Relaxed structures from a DFT study of Be on Ti's site in TiO2 (I41/amd)

They can include metastable forms and reference structures, such as a clean host or a free molecule. Learned potentials proposed many of the starting structures, and made any amorphous part.

A periodic cell (BeO48Ti23, charge -2), relaxed in r2SCAN:
72
Lattice="0 0 9.58 -7.5551 7.5551 0 -9.4438 -1.8888 4.79" pbc="T T T"
Ti -3.702 2.82 1.218
Ti -7.558 6.676 1.194
O -5.683 2.819 1.626
O -9.444 6.622 1.595
O -3.782 2.847 3.21
O -7.563 2.862 3.2
O -11.335 6.606 3.178
O -7.549 6.659 3.197
Ti -5.669 -0.947 3.593
Ti -5.666 2.831 3.573
Ti -9.444 6.606 3.614
Ti -9.441 2.77 3.7
O -9.432 0.938 3.758
O -5.682 0.941 4.001
O -1.935 0.957 4.003
O -13.218 4.715 4.002
O -5.672 4.721 4.007
O -9.441 4.755 3.989
O -5.648 -0.951 5.581
O -9.402 -0.884 5.606
O -13.231 2.832 5.581
O -5.701 2.83 5.592
O -9.418 2.853 5.567
O -9.46 6.627 5.571
Ti -5.746 0.944 5.998
Ti -1.905 0.939 5.984
Ti -9.431 4.648 5.962
Ti -13.214 4.713 5.989
Ti -5.663 4.712 5.998
Be -9.148 0.501 6.353
O -11.358 0.915 6.407
O -7.574 0.869 6.39
O -3.793 0.955 6.403
O -15.104 4.738 6.406
O -11.331 4.717 6.397
O -7.552 4.758 6.41
O -9.408 0.792 7.933
O -1.897 0.923 7.985
O -5.682 0.966 7.976
O -13.212 4.686 7.976
O -9.437 4.733 7.991
O -5.668 4.715 7.986
Ti -11.292 0.936 8.307
Ti -3.777 0.943 8.366
Ti -7.565 0.97 8.407
Ti -15.102 4.728 8.394
Ti -11.314 4.706 8.384
Ti -7.559 4.761 8.407
O -7.491 -0.956 8.815
O -11.283 2.819 8.778
O -7.58 2.838 8.797
O -3.768 2.828 8.786
O -11.349 6.606 8.781
O -7.564 6.619 8.827
O -11.304 0.949 10.381
O -7.586 0.948 10.385
O -3.801 0.936 10.366
O -15.098 4.713 10.379
O -11.358 4.721 10.359
O -7.525 4.738 10.387
Ti -7.585 -0.945 10.792
Ti -11.287 2.8 10.787
Ti -7.567 2.863 10.804
Ti -11.339 6.604 10.773
O -9.449 -0.982 11.173
O -5.671 -0.938 11.193
O -13.223 2.817 11.192
O -9.446 2.882 11.165
O -7.549 -0.978 12.772
O -11.331 2.847 12.773
Ti -9.453 -0.853 13.209
Ti -13.208 2.817 13.17

A periodic cell (BeO48Ti23), relaxed in r2SCAN:
72
Lattice="0 0 9.58 -7.5551 7.5551 0 -9.4438 -1.8888 4.79" pbc="T T T"
Ti -3.703 2.829 1.218
Ti -7.567 6.34 1.283
O -5.679 2.783 1.629
O -9.4 6.724 1.608
O -7.558 2.824 3.215
O -3.781 2.779 3.215
O -7.56 6.519 3.239
O -11.317 6.591 3.179
Ti -5.654 -0.952 3.593
Ti -5.647 2.811 3.589
Ti -9.454 6.653 3.638
Ti -9.448 2.875 3.653
O -9.44 0.855 3.784
O -5.7 0.922 4
O -1.86 0.949 3.986
O -13.188 4.72 4.011
O -9.453 4.703 4.01
O -5.639 4.707 3.998
O -9.461 0.092 5.047
O -5.674 -0.952 5.584
O -13.328 2.84 5.589
O -9.423 2.764 5.577
O -5.654 2.833 5.589
O -9.483 6.587 5.578
Ti -5.744 0.937 6
Ti -1.959 0.954 5.974
Ti -13.229 4.717 5.986
Ti -9.459 4.659 5.996
Ti -5.637 4.683 5.984
Be -9.336 1.284 6.262
O -7.539 1.047 6.419
O -3.792 0.967 6.387
O -11.381 1.083 6.426
O -11.336 4.677 6.401
O -7.555 4.72 6.422
O -15.155 4.814 6.396
O -1.901 0.854 7.941
O -9.439 0.982 7.883
O -5.669 0.894 7.993
O -13.226 4.707 7.969
O -9.441 4.719 7.985
O -5.682 4.752 7.992
Ti -7.59 0.918 8.328
Ti -11.304 0.97 8.326
Ti -3.799 0.948 8.377
Ti -15.105 4.708 8.389
Ti -11.337 4.71 8.405
Ti -7.548 4.651 8.367
O -7.573 -0.962 8.769
O -11.342 2.833 8.818
O -7.535 2.825 8.811
O -3.76 2.827 8.78
O -11.341 6.594 8.794
O -7.557 6.648 8.977
O -11.325 0.932 10.385
O -7.58 0.891 10.372
O -3.755 0.941 10.362
O -7.592 4.623 10.439
O -15.085 4.697 10.361
O -11.269 4.716 10.391
Ti -7.509 -0.997 10.759
Ti -7.53 2.687 10.84
Ti -11.306 2.802 10.805
Ti -11.301 6.617 10.765
O -9.438 -1.008 11.13
O -5.637 -0.936 11.168
O -9.446 2.75 11.236
O -13.218 2.828 11.205
O -7.536 -1.052 12.727
O -11.342 2.841 12.797
Ti -9.452 -1.054 13.017
Ti -13.215 2.825 13.192

A periodic cell (BeO48Ti23, charge +2), relaxed in r2SCAN:
72
Lattice="0 0 9.58 -7.5551 7.5551 0 -9.4438 -1.8888 4.79" pbc="T T T"
Ti -3.899 2.799 1.108
Ti -7.561 6.335 1.282
O -5.69 2.81 1.599
O -9.401 6.756 1.58
O -3.669 2.84 3.038
O -7.55 2.702 3.233
O -7.555 6.496 3.217
O -11.31 6.58 3.159
Ti -5.646 -0.951 3.584
Ti -5.599 2.814 3.582
Ti -9.449 6.655 3.591
Ti -9.443 2.906 3.703
O -5.576 0.937 3.975
O -1.821 0.947 3.961
O -13.213 4.723 3.988
O -9.439 4.698 3.976
O -5.62 4.694 3.976
O -9.789 0.73 4.214
O -9.482 6.597 5.546
O -5.683 -0.953 5.561
O -9.997 0.337 5.601
O -13.251 2.82 5.567
O -9.363 2.84 5.616
O -5.654 2.828 5.558
Ti -1.983 0.935 5.948
Ti -5.719 0.928 5.962
Ti -13.223 4.714 5.975
Ti -9.441 4.732 6.03
Ti -5.636 4.687 5.984
O -11.288 0.752 6.242
O -3.8 0.963 6.349
O -7.546 0.994 6.397
Be -9.024 1.53 6.413
O -11.329 4.697 6.389
O -7.531 4.746 6.423
O -15.145 4.791 6.382
O -1.92 0.835 7.913
O -9.417 1.157 7.936
O -5.668 0.876 7.957
O -13.227 4.717 7.955
O -9.422 4.719 7.98
O -5.659 4.743 7.985
Ti -7.523 0.887 8.371
Ti -3.794 0.902 8.356
Ti -11.226 0.964 8.379
Ti -7.517 4.63 8.369
Ti -15.096 4.689 8.374
Ti -11.337 4.699 8.377
O -3.766 2.806 8.74
O -7.603 -0.968 8.775
O -11.362 2.835 8.8
O -7.485 2.821 8.813
O -11.326 6.575 8.776
O -7.529 6.699 8.966
O -11.295 0.924 10.327
O -3.874 0.908 10.321
O -7.559 0.884 10.363
O -7.609 4.619 10.43
O -15.084 4.69 10.357
O -11.25 4.703 10.385
Ti -7.486 -1.012 10.759
Ti -7.617 2.681 10.846
Ti -11.324 2.831 10.79
Ti -11.296 6.597 10.755
O -9.445 -1.04 11.143
O -5.651 -1.003 11.172
O -13.198 2.814 11.19
O -9.445 2.719 11.251
O -7.569 -0.874 12.76
O -11.317 2.818 12.796
Ti -9.466 -1.068 12.969
Ti -13.189 2.835 13.177

A periodic cell (BeO48Ti23, charge +4), relaxed in r2SCAN:
72
Lattice="0 0 9.58 -7.5551 7.5551 0 -9.4438 -1.8888 4.79" pbc="T T T"
Ti -4.017 2.863 1.124
Ti -7.536 6.285 1.295
O -5.747 2.812 1.61
O -9.354 6.813 1.567
O -3.647 2.857 3.011
O -7.545 6.44 3.218
O -11.278 6.582 3.156
O -7.575 2.664 3.25
Ti -5.605 -0.944 3.581
Ti -5.641 2.804 3.618
Ti -9.42 6.7 3.582
Ti -9.466 2.988 3.67
O -5.553 0.932 3.996
O -1.803 0.974 3.974
O -13.215 4.734 3.982
O -9.448 4.736 3.968
O -5.62 4.667 3.983
O -9.859 0.53 4.303
O -9.498 6.61 5.548
O -5.681 -0.945 5.56
O -10.147 0.164 5.576
O -13.215 2.835 5.576
O -9.431 2.819 5.575
O -5.627 2.815 5.575
Ti -1.955 0.934 5.947
Ti -5.706 0.916 5.978
Ti -13.224 4.73 5.978
Ti -5.644 4.682 5.991
Ti -9.461 4.755 6.032
O -11.228 0.713 6.06
O -7.545 1.037 6.4
O -3.777 0.96 6.385
O -11.334 4.729 6.399
O -7.549 4.693 6.411
O -15.141 4.776 6.373
Be -8.918 1.707 6.499
O -1.853 0.935 7.944
O -9.462 1.177 7.885
O -5.675 0.85 7.991
O -13.223 4.734 7.96
O -9.429 4.709 7.971
O -5.67 4.73 7.984
Ti -7.536 0.858 8.38
Ti -3.805 0.965 8.354
Ti -7.527 4.585 8.366
Ti -15.086 4.667 8.375
Ti -11.34 4.755 8.38
Ti -11.267 1.013 8.469
O -3.861 2.829 8.734
O -7.617 -0.992 8.759
O -7.508 2.779 8.814
O -11.377 2.876 8.821
O -11.302 6.628 8.788
O -7.52 6.591 8.925
O -11.298 0.949 10.349
O -7.625 0.856 10.362
O -3.723 0.988 10.366
O -7.632 4.577 10.433
O -15.038 4.676 10.35
O -11.231 4.75 10.403
Ti -7.431 -1.027 10.729
Ti -7.668 2.651 10.848
Ti -11.348 2.889 10.805
Ti -11.246 6.628 10.761
O -9.426 -1.168 11.076
O -5.61 -0.92 11.149
O -13.206 2.844 11.195
O -9.474 2.762 11.25
O -7.545 -0.889 12.735
O -11.324 2.787 12.81
Ti -9.38 -1.245 12.879
Ti -13.206 2.858 13.17

A periodic cell (BeO48Ti23, charge -1, atomic moments summing to 0.8 μB), relaxed in r2SCAN:
72
Lattice="0 0 9.58 -7.5551 7.5551 0 -9.4438 -1.8888 4.79" pbc="T T T"
Ti -3.671 2.815 1.185
Ti -7.565 6.717 1.209
O -5.665 2.835 1.597
O -9.448 6.631 1.611
O -3.735 2.828 3.146
O -7.545 2.822 3.196
O -11.326 6.577 3.192
O -7.558 6.576 3.21
Ti -5.639 2.834 3.543
Ti -5.668 -0.937 3.58
Ti -9.43 2.755 3.635
Ti -9.441 6.584 3.644
O -5.631 0.947 3.976
O -1.878 0.933 3.989
O -13.214 4.721 3.998
O -9.447 4.676 4.042
O -5.633 4.714 3.994
O -9.44 0.946 4.059
O -5.689 -0.945 5.581
O -13.214 2.831 5.581
O -5.687 2.835 5.576
O -9.441 6.606 5.589
O -9.454 -0.881 5.674
O -9.431 2.768 5.672
Be -9.433 0.949 5.999
Ti -1.91 0.919 5.992
Ti -5.77 0.953 5.975
Ti -9.429 4.61 6
Ti -13.22 4.716 5.986
Ti -5.667 4.717 5.988
O -11.275 0.945 6.308
O -7.619 0.94 6.299
O -3.782 0.945 6.39
O -15.111 4.744 6.395
O -11.33 4.708 6.394
O -7.55 4.714 6.399
O -9.442 0.942 7.906
O -5.715 0.949 7.93
O -1.903 0.955 7.989
O -13.221 4.714 7.975
O -9.439 4.748 7.997
O -5.67 4.752 7.979
Ti -11.255 0.932 8.335
Ti -3.81 0.947 8.339
Ti -7.636 0.961 8.34
Ti -15.114 4.728 8.396
Ti -11.33 4.717 8.394
Ti -7.557 4.758 8.427
O -7.566 -0.942 8.78
O -11.306 2.828 8.78
O -7.556 2.848 8.775
O -3.805 2.829 8.769
O -11.358 6.613 8.785
O -7.548 6.659 8.834
O -11.316 0.937 10.346
O -7.582 0.948 10.343
O -3.775 0.938 10.365
O -15.119 4.725 10.369
O -11.331 4.716 10.369
O -7.567 4.727 10.375
Ti -7.583 -0.918 10.778
Ti -11.303 2.796 10.776
Ti -7.534 2.855 10.774
Ti -11.329 6.607 10.777
O -9.447 -0.925 11.211
O -5.67 -0.934 11.187
O -13.216 2.824 11.185
O -9.439 2.818 11.209
O -7.558 -0.925 12.776
O -11.33 2.808 12.775
Ti -9.457 -0.86 13.219
Ti -13.216 2.831 13.161

A periodic cell (BeO48Ti23, charge +1, atomic moments summing to 0.9 μB), relaxed in r2SCAN:
72
Lattice="0 0 9.58 -7.5551 7.5551 0 -9.4438 -1.8888 4.79" pbc="T T T"
Ti -3.772 2.821 1.215
Ti -7.564 6.331 1.293
O -9.399 6.756 1.59
O -5.711 2.777 1.651
O -7.591 2.723 3.243
O -3.797 2.818 3.231
O -7.566 6.522 3.233
O -11.316 6.604 3.166
Ti -5.641 -0.957 3.6
Ti -5.644 2.807 3.606
Ti -9.457 6.685 3.616
Ti -9.457 2.966 3.65
O -9.472 0.783 3.898
O -5.668 0.917 4.011
O -1.853 0.969 3.97
O -13.18 4.715 4.002
O -9.459 4.74 3.988
O -5.69 4.699 4.002
O -9.459 0.198 5.098
O -5.668 -0.955 5.582
O -13.33 2.837 5.591
O -9.406 2.803 5.568
O -5.654 2.829 5.603
O -9.514 6.604 5.564
Ti -5.708 0.929 5.994
Ti -1.977 0.988 5.954
Ti -13.232 4.712 5.984
Ti -9.464 4.717 6.019
Ti -5.636 4.683 5.995
Be -9.092 1.433 6.316
O -11.435 0.977 6.399
O -7.532 1.037 6.408
O -3.794 0.968 6.386
O -11.342 4.68 6.401
O -7.555 4.738 6.429
O -15.162 4.827 6.391
O -1.886 0.925 7.947
O -9.416 1.06 7.863
O -5.672 0.876 7.989
O -13.234 4.696 7.969
O -9.436 4.703 7.981
O -5.676 4.745 7.994
Ti -11.296 0.977 8.257
Ti -7.583 0.899 8.361
Ti -3.812 0.942 8.39
Ti -7.536 4.625 8.373
Ti -15.105 4.689 8.389
Ti -11.344 4.702 8.401
O -7.58 -0.972 8.776
O -11.34 2.827 8.805
O -7.506 2.813 8.823
O -3.793 2.821 8.783
O -11.304 6.591 8.782
O -7.555 6.627 8.958
O -11.285 0.932 10.381
O -7.633 0.879 10.375
O -3.823 0.929 10.354
O -7.594 4.615 10.45
O -15.051 4.691 10.362
O -11.286 4.712 10.386
Ti -7.471 -1.008 10.75
Ti -11.315 2.792 10.789
Ti -11.289 6.607 10.755
Ti -7.565 2.679 10.857
O -9.444 -1.125 11.096
O -5.642 -0.952 11.172
O -13.209 2.82 11.209
O -9.455 2.795 11.233
O -7.556 -0.982 12.741
O -11.324 2.76 12.811
Ti -9.454 -1.165 12.917
Ti -13.21 2.812 13.195

A periodic cell (BeO48Ti23, charge +3, atomic moments summing to 0.9 μB), relaxed in r2SCAN:
72
Lattice="0 0 9.58 -7.5551 7.5551 0 -9.4438 -1.8888 4.79" pbc="T T T"
Ti -3.991 2.833 1.119
Ti -7.548 6.316 1.296
O -5.731 2.819 1.61
O -9.376 6.796 1.58
O -3.63 2.829 3.002
O -7.547 6.466 3.225
O -11.294 6.584 3.162
O -7.557 2.675 3.257
Ti -5.623 -0.947 3.587
Ti -5.623 2.806 3.611
Ti -9.433 6.677 3.586
Ti -9.453 2.946 3.7
O -5.56 0.938 3.992
O -1.802 0.959 3.965
O -13.209 4.73 3.995
O -9.43 4.712 3.976
O -5.606 4.683 3.978
O -9.781 0.645 4.246
O -10.039 0.239 5.538
O -9.504 6.607 5.548
O -5.682 -0.942 5.568
O -13.217 2.823 5.583
O -9.426 2.836 5.618
O -5.651 2.831 5.568
Ti -5.709 0.93 5.979
Ti -1.977 0.933 5.956
Ti -13.223 4.735 5.982
Ti -5.638 4.699 5.993
Ti -9.455 4.755 6.039
O -11.181 0.697 6.059
O -7.554 1.022 6.409
O -3.797 0.983 6.364
O -11.334 4.726 6.401
O -7.541 4.735 6.419
O -15.145 4.793 6.38
Be -8.949 1.661 6.487
O -1.894 0.854 7.908
O -9.449 1.178 7.908
O -5.672 0.857 7.98
O -13.226 4.733 7.961
O -9.424 4.717 7.982
O -5.662 4.746 7.985
Ti -7.532 0.875 8.383
Ti -3.787 0.932 8.353
Ti -7.516 4.62 8.371
Ti -15.09 4.681 8.378
Ti -11.342 4.732 8.385
Ti -11.242 0.987 8.453
O -3.824 2.819 8.738
O -7.614 -0.974 8.773
O -7.489 2.81 8.821
O -11.382 2.856 8.822
O -11.315 6.6 8.793
O -7.513 6.656 8.95
O -11.29 0.94 10.347
O -3.773 0.959 10.343
O -7.6 0.882 10.364
O -7.628 4.606 10.436
O -15.053 4.691 10.356
O -11.24 4.731 10.402
Ti -7.463 -1.006 10.746
Ti -7.651 2.677 10.85
Ti -11.337 2.871 10.809
Ti -11.274 6.623 10.761
O -9.433 -1.103 11.096
O -5.63 -0.945 11.166
O -13.198 2.829 11.202
O -9.463 2.747 11.267
O -7.557 -0.882 12.745
O -11.317 2.802 12.815
Ti -9.423 -1.158 12.907
Ti -13.195 2.843 13.182

A periodic cell (BeO48Ti23, charge +4), relaxed in r2SCAN:
72
Lattice="0 0 9.58 -7.5551 7.5551 0 -9.4438 -1.8888 4.79" pbc="T T T"
Ti -3.834 2.853 1.169
Ti -7.533 6.445 1.274
O -5.678 2.9 1.635
O -9.407 6.695 1.602
O -7.587 2.719 3.208
O -3.798 2.847 3.233
O -11.289 6.614 3.208
O -7.51 6.587 3.228
Ti -5.627 -0.954 3.599
Ti -5.754 2.832 3.605
Ti -9.467 2.933 3.571
Ti -9.419 6.668 3.602
O -5.515 0.95 3.963
O -1.732 1.001 3.962
O -13.204 4.741 4.021
O -5.675 4.686 4.043
O -9.373 4.756 3.961
O -9.687 0.962 4.105
Be -10.245 1.517 5.477
O -5.792 -0.885 5.616
O -5.863 2.767 5.616
O -13.204 2.856 5.595
O -9.594 2.9 5.552
O -9.403 6.659 5.558
O -9.164 -0.861 5.773
Ti -5.37 0.946 5.889
Ti -1.756 0.977 5.936
Ti -13.208 4.74 6.01
Ti -9.461 4.746 5.985
Ti -5.692 4.654 6.029
O -8.532 0.216 6.269
O -11.327 0.987 6.404
O -3.662 0.985 6.352
O -15.101 4.726 6.422
O -7.58 4.741 6.431
O -11.344 4.847 6.39
O -8.975 0.528 7.513
O -5.685 0.967 7.833
O -1.866 0.921 7.985
O -13.21 4.646 7.998
O -5.692 4.731 8.01
O -9.445 4.805 7.977
Ti -11.488 0.973 8.322
Ti -3.685 0.937 8.426
Ti -15.084 4.673 8.435
Ti -11.331 4.736 8.39
Ti -7.593 4.784 8.376
Ti -7.309 0.958 8.619
O -11.195 2.817 8.74
O -7.472 -0.961 8.849
O -7.652 2.812 8.801
O -3.775 2.844 8.802
O -11.369 6.631 8.797
O -7.553 6.723 8.932
O -11.309 0.962 10.331
O -7.389 0.934 10.45
O -3.803 0.957 10.366
O -15.13 4.686 10.425
O -11.312 4.717 10.361
O -7.567 4.688 10.398
Ti -7.474 -1.05 10.837
Ti -11.35 2.817 10.755
Ti -7.599 2.819 10.807
Ti -11.284 6.593 10.784
O -5.63 -1.002 11.219
O -9.38 -0.846 11.233
O -13.245 2.768 11.179
O -9.449 2.813 11.177
O -11.349 2.89 12.749
O -7.527 -0.872 12.818
Ti -9.408 -0.841 13.153
Ti -13.242 2.862 13.164

A periodic cell (BeO48Ti23, charge +3, atomic moments summing to 0.9 μB), relaxed in r2SCAN:
72
Lattice="0 0 9.58 -7.5551 7.5551 0 -9.4438 -1.8888 4.79" pbc="T T T"
Ti -3.844 2.866 1.207
Ti -7.514 6.569 1.205
O -5.664 2.792 1.589
O -9.409 6.592 1.645
O -3.817 2.767 3.199
O -7.574 2.861 3.158
O -11.298 6.623 3.224
O -7.547 6.572 3.193
Ti -9.495 3.067 3.368
Ti -5.638 -0.949 3.605
O -9.393 1.007 3.644
Ti -5.732 2.824 3.643
Ti -9.417 6.707 3.588
O -1.839 0.992 4.033
O -13.233 4.727 4.014
O -5.647 4.709 4.012
O -5.72 0.936 4.057
O -9.447 4.709 4.177
O -9.295 1.577 4.846
O -9.331 -0.982 5.452
O -5.606 -0.941 5.608
O -13.255 2.848 5.61
O -5.718 2.816 5.596
O -9.443 6.725 5.652
Ti -5.638 0.922 6.011
Ti -1.857 1.088 6.027
Ti -13.214 4.732 6.008
Ti -5.718 4.715 5.995
Be -8.986 0.405 6.07
Ti -9.472 5.011 6.094
O -3.76 1.005 6.447
O -7.624 4.593 6.385
O -15.1 4.733 6.421
O -11.313 4.664 6.414
O -11.238 1.531 6.505
O -7.556 0.818 6.579
O -10.093 0.856 7.158
O -1.819 1.043 8.001
O -5.704 4.667 7.98
O -13.223 4.787 7.996
O -9.467 4.77 8.026
O -5.574 0.981 8.087
Ti -7.308 0.907 8.437
Ti -11.493 1.018 8.449
Ti -3.64 0.988 8.434
Ti -7.582 4.593 8.383
Ti -15.104 4.714 8.41
Ti -11.359 4.78 8.414
O -7.59 6.507 8.745
O -7.638 -0.932 8.81
O -7.718 2.751 8.781
O -11.351 2.892 8.844
O -3.76 2.866 8.828
O -11.286 6.67 8.826
O -7.468 4.692 10.346
O -7.579 0.946 10.425
O -11.305 1.024 10.396
O -3.578 1.008 10.434
O -15.125 4.713 10.396
O -11.418 4.791 10.404
Ti -7.545 -0.948 10.797
Ti -7.54 2.811 10.772
Ti -11.434 2.94 10.778
Ti -11.318 6.672 10.808
O -9.468 3.037 11.113
O -9.428 -0.931 11.178
O -5.642 -0.843 11.202
O -13.265 2.835 11.204
O -7.534 -0.981 12.776
O -11.345 2.866 12.783
Ti -9.386 -1.185 13.15
Ti -13.274 2.851 13.192

A periodic cell (BeO48Ti23), relaxed in r2SCAN:
72
Lattice="0 0 9.58 -7.5551 7.5551 0 -9.4438 -1.8888 4.79" pbc="T T T"
Ti -3.71 2.829 1.189
Ti -7.531 6.628 1.189
O -5.634 2.857 1.609
O -9.434 6.582 1.589
O -7.556 2.771 3.209
O -3.753 2.848 3.174
O -11.312 6.586 3.182
O -7.52 6.637 3.174
Ti -5.7 2.831 3.549
Ti -5.645 -0.96 3.585
Ti -9.414 6.575 3.583
Ti -9.461 2.774 3.711
O -5.567 0.94 3.944
O -9.379 4.732 3.949
O -1.86 0.951 3.965
O -13.187 4.715 4.003
O -5.654 4.697 4.007
O -9.478 0.9 4.136
O -9.38 6.628 5.545
O -9.537 -1.012 5.555
O -5.759 -0.913 5.573
O -13.148 2.821 5.576
O -5.755 2.78 5.58
O -9.556 2.933 5.559
Be -9.789 0.587 5.741
Ti -5.389 0.944 5.9
Ti -1.737 0.928 5.913
Ti -13.197 4.716 5.986
Ti -9.421 4.686 5.97
Ti -5.645 4.681 5.999
O -3.67 0.958 6.326
O -11.252 0.869 6.401
O -15.086 4.699 6.386
O -7.53 4.71 6.406
O -11.328 4.842 6.392
O -8.601 0.934 6.915
O -5.703 0.93 7.779
O -1.872 0.908 7.953
O -13.21 4.674 7.964
O -9.425 4.702 7.987
O -5.632 4.707 7.973
O -9.35 0.964 8.187
Ti -11.367 0.945 8.317
Ti -3.694 0.922 8.394
Ti -15.087 4.7 8.375
Ti -11.309 4.705 8.365
Ti -7.541 4.722 8.379
Ti -7.443 0.946 8.528
O -7.451 -0.974 8.819
O -11.328 2.837 8.763
O -7.45 2.83 8.825
O -3.769 2.815 8.779
O -11.359 6.615 8.772
O -7.486 6.588 8.765
O -11.248 0.94 10.324
O -3.766 0.93 10.34
O -7.486 0.927 10.418
O -15.094 4.683 10.383
O -11.317 4.708 10.356
O -7.569 4.714 10.38
Ti -7.49 -1.004 10.784
Ti -11.275 2.803 10.761
Ti -7.568 2.873 10.803
Ti -11.285 6.571 10.779
O -5.634 -0.974 11.188
O -9.381 -0.929 11.185
O -13.196 2.769 11.17
O -9.421 2.808 11.176
O -11.314 2.814 12.75
O -7.527 -0.944 12.778
Ti -9.402 -0.94 13.205
Ti -13.195 2.822 13.155

A periodic cell (BeO48Ti23, charge -2), relaxed in r2SCAN:
72
Lattice="0 0 9.58 -7.5551 7.5551 0 -9.4438 -1.8888 4.79" pbc="T T T"
Ti -3.687 2.824 1.213
Ti -7.57 6.743 1.179
O -5.669 2.848 1.596
O -9.455 6.63 1.607
O -3.803 2.815 3.185
O -7.557 2.885 3.163
O -11.34 6.599 3.185
O -7.565 6.616 3.191
Ti -5.679 -0.947 3.582
Ti -9.45 2.806 3.569
Ti -5.657 2.833 3.565
Ti -9.445 6.61 3.622
O -5.714 0.94 3.989
O -1.927 0.932 3.993
O -9.324 0.957 3.999
O -13.212 4.715 3.998
O -9.469 4.695 4.003
O -5.658 4.722 4.001
O -9.42 -0.907 5.572
O -5.697 -0.946 5.576
Be -9.098 1.096 5.623
O -13.221 2.831 5.573
O -9.401 2.773 5.583
O -5.683 2.831 5.58
O -9.437 6.598 5.576
Ti -1.923 0.933 5.979
Ti -5.77 0.952 5.995
Ti -9.445 4.6 5.965
Ti -13.229 4.719 5.983
Ti -5.687 4.732 5.982
O -11.329 0.943 6.411
O -3.8 0.917 6.381
O -7.652 0.958 6.368
O -15.117 4.716 6.393
O -11.338 4.708 6.386
O -7.563 4.722 6.39
O -5.688 0.936 7.934
O -1.901 0.97 7.975
O -13.224 4.723 7.969
O -9.449 4.694 7.971
O -5.677 4.746 7.976
Ti -11.273 0.934 8.292
O -9.448 0.95 8.269
Ti -7.653 0.953 8.35
Ti -3.817 0.945 8.351
Ti -15.121 4.731 8.382
Ti -11.332 4.711 8.385
Ti -7.57 4.727 8.41
O -7.534 -0.952 8.783
O -11.376 2.828 8.779
O -7.522 2.843 8.773
O -3.8 2.829 8.771
O -11.337 6.61 8.778
O -7.58 6.628 8.784
O -11.398 0.938 10.393
O -3.795 0.941 10.356
O -7.515 0.951 10.38
O -15.136 4.728 10.361
O -11.328 4.72 10.357
O -7.579 4.736 10.356
Ti -7.582 -0.906 10.77
Ti -11.339 2.777 10.755
Ti -7.525 2.865 10.766
Ti -11.334 6.607 10.771
O -5.67 -0.955 11.183
O -9.456 -0.908 11.177
O -9.457 2.803 11.166
O -13.24 2.855 11.187
O -7.558 -0.989 12.754
O -11.339 2.807 12.76
Ti -9.464 -0.913 13.198
Ti -13.232 2.819 13.165

A periodic cell (BeO48Ti23, charge -2), relaxed in r2SCAN:
72
Lattice="0 0 9.58 -7.5551 7.5551 0 -9.4438 -1.8888 4.79" pbc="T T T"
Ti -3.716 2.835 1.192
Ti -7.572 6.66 1.195
O -5.674 2.852 1.601
O -9.465 6.581 1.622
O -7.552 2.801 3.195
O -3.755 2.831 3.152
O -11.336 6.598 3.201
O -7.562 6.586 3.201
Ti -5.683 -0.926 3.592
Ti -9.427 2.789 3.63
Ti -5.641 2.838 3.566
Ti -9.447 6.599 3.618
O -1.876 0.942 3.988
O -5.632 0.953 3.986
O -13.242 4.729 3.995
O -9.436 4.698 4.021
O -5.655 4.725 3.988
O -9.522 0.973 4.157
O -9.488 -0.996 5.61
O -5.67 -0.941 5.576
O -13.229 2.849 5.569
O -9.502 2.837 5.644
O -5.637 2.854 5.566
O -9.447 6.619 5.58
Be -9.776 1.233 5.845
Ti -1.882 0.94 6.002
Ti -5.717 0.964 5.996
Ti -13.234 4.736 5.987
Ti -9.447 4.66 5.994
Ti -5.671 4.735 5.977
O -11.322 0.987 6.326
O -7.507 0.982 6.369
O -3.752 0.954 6.413
O -15.113 4.717 6.402
O -11.348 4.748 6.406
O -7.555 4.723 6.386
O -9.465 1 7.923
O -5.654 0.933 7.984
O -1.873 0.953 7.994
O -13.227 4.738 7.983
O -9.443 4.724 7.983
O -5.664 4.716 7.965
Ti -11.258 0.931 8.328
Ti -7.63 0.956 8.25
Ti -3.791 0.94 8.368
Ti -15.126 4.743 8.388
Ti -11.336 4.715 8.387
Ti -7.554 4.73 8.397
O -7.592 -0.932 8.775
O -11.34 2.84 8.784
O -7.547 2.824 8.77
O -3.777 2.835 8.781
O -11.323 6.61 8.801
O -7.533 6.607 8.778
O -11.327 0.948 10.347
O -7.556 0.948 10.361
O -3.783 0.943 10.382
O -15.117 4.736 10.364
O -11.339 4.718 10.372
O -7.581 4.701 10.352
Ti -7.604 -0.889 10.777
Ti -11.322 2.814 10.774
Ti -7.546 2.824 10.758
Ti -11.344 6.612 10.789
O -9.445 -0.917 11.2
O -5.679 -0.949 11.197
O -13.22 2.846 11.182
O -9.447 2.807 11.208
O -7.571 -0.886 12.784
O -11.336 2.839 12.766
Ti -13.216 2.836 13.169
Ti -9.455 -0.89 13.299
